Relaxed structures: InGaSb2

In InGaSb2, every Sb atom was replaced by N, P or As. Each began in the structure of InGaSb2, and the atoms and the lattice relaxed within its symmetry.

InGaSb2 (P3m1), relaxed in revTPSS (VASP):
{"group": "P3m1", "cell": {"a": 4.465, "c": 7.375}, "sites": [["Ga", "1b", "1/3", "2/3", 0.5132], ["In", "1c", "2/3", "1/3", 0.0093], ["Sb", "1b", "1/3", "2/3", 0.1524], ["Sb", "1c", "2/3", "1/3", 0.6251]]}

InGaSb2 (P3m1), relaxed in BLYP+D3 (SIESTA):
{"group": "P3m1", "cell": {"a": 4.559, "c": 7.544}, "sites": [["Ga", "1b", "1/3", "2/3", 0.5122], ["In", "1c", "2/3", "1/3", 0.0098], ["Sb", "1b", "1/3", "2/3", 0.1503], ["Sb", "1c", "2/3", "1/3", 0.6277]]}

InGaN2 (P3m1), relaxed in revTPSS (VASP):
{"group": "P3m1", "cell": {"a": 3.373, "c": 5.54}, "sites": [["Ga", "1b", "1/3", "2/3", 0.5108], ["In", "1c", "2/3", "1/3", 0.011], ["N", "1b", "1/3", "2/3", 0.1624], ["N", "1c", "2/3", "1/3", 0.6158]]}

InGaN2 (P3m1), relaxed in BLYP+D3 (SIESTA):
{"group": "P3m1", "cell": {"a": 3.414, "c": 5.621}, "sites": [["Ga", "1b", "1/3", "2/3", 0.5097], ["In", "1c", "2/3", "1/3", 0.0111], ["N", "1b", "1/3", "2/3", 0.1612], ["N", "1c", "2/3", "1/3", 0.618]]}

InGaP2 (P3m1), relaxed in revTPSS (VASP):
{"group": "P3m1", "cell": {"a": 4.005, "c": 6.627}, "sites": [["Ga", "1b", "1/3", "2/3", 0.5122], ["In", "1c", "2/3", "1/3", 0.0092], ["P", "1b", "1/3", "2/3", 0.1557], ["P", "1c", "2/3", "1/3", 0.6229]]}

InGaP2 (P3m1), relaxed in BLYP+D3 (SIESTA):
{"group": "P3m1", "cell": {"a": 4.071, "c": 6.763}, "sites": [["Ga", "1b", "1/3", "2/3", 0.5111], ["In", "1c", "2/3", "1/3", 0.0096], ["P", "1b", "1/3", "2/3", 0.1539], ["P", "1c", "2/3", "1/3", 0.6255]]}

InGaAs2 (P3m1), relaxed in LDA (GPAW):
{"group": "P3m1", "cell": {"a": 4.106, "c": 6.784}, "sites": [["As", "1b", "1/3", "2/3", 0.1524], ["As", "1c", "2/3", "1/3", 0.6254], ["Ga", "1b", "1/3", "2/3", 0.5126], ["In", "1c", "2/3", "1/3", 0.0097]]}

InGaAs2 (P3m1), relaxed in revTPSS (VASP):
{"group": "P3m1", "cell": {"a": 4.154, "c": 6.87}, "sites": [["As", "1b", "1/3", "2/3", 0.1546], ["As", "1c", "2/3", "1/3", 0.6237], ["Ga", "1b", "1/3", "2/3", 0.5124], ["In", "1c", "2/3", "1/3", 0.0093]]}

InGaAs2 (P3m1), relaxed in BLYP+D3 (SIESTA):
{"group": "P3m1", "cell": {"a": 4.226, "c": 7.012}, "sites": [["As", "1b", "1/3", "2/3", 0.1525], ["As", "1c", "2/3", "1/3", 0.6263], ["Ga", "1b", "1/3", "2/3", 0.5114], ["In", "1c", "2/3", "1/3", 0.0097]]}

InGaAs2 (P3m1), held on the lattice of InGaSb2, relaxed in revTPSS (VASP):
{"group": "P3m1", "cell": {"a": 4.465, "c": 7.375}, "sites": [["As", "1b", "1/3", "2/3", 0.151], ["As", "1c", "2/3", "1/3", 0.6254], ["Ga", "1b", "1/3", "2/3", 0.5091], ["In", "1c", "2/3", "1/3", 0.0144]]}

InGaAs2 (P3m1), held on the lattice of InGaSb2, relaxed in BLYP+D3 (SIESTA):
{"group": "P3m1", "cell": {"a": 4.558, "c": 7.544}, "sites": [["As", "1b", "1/3", "2/3", 0.1495], ["As", "1c", "2/3", "1/3", 0.627], ["Ga", "1b", "1/3", "2/3", 0.5096], ["In", "1c", "2/3", "1/3", 0.0139]]}
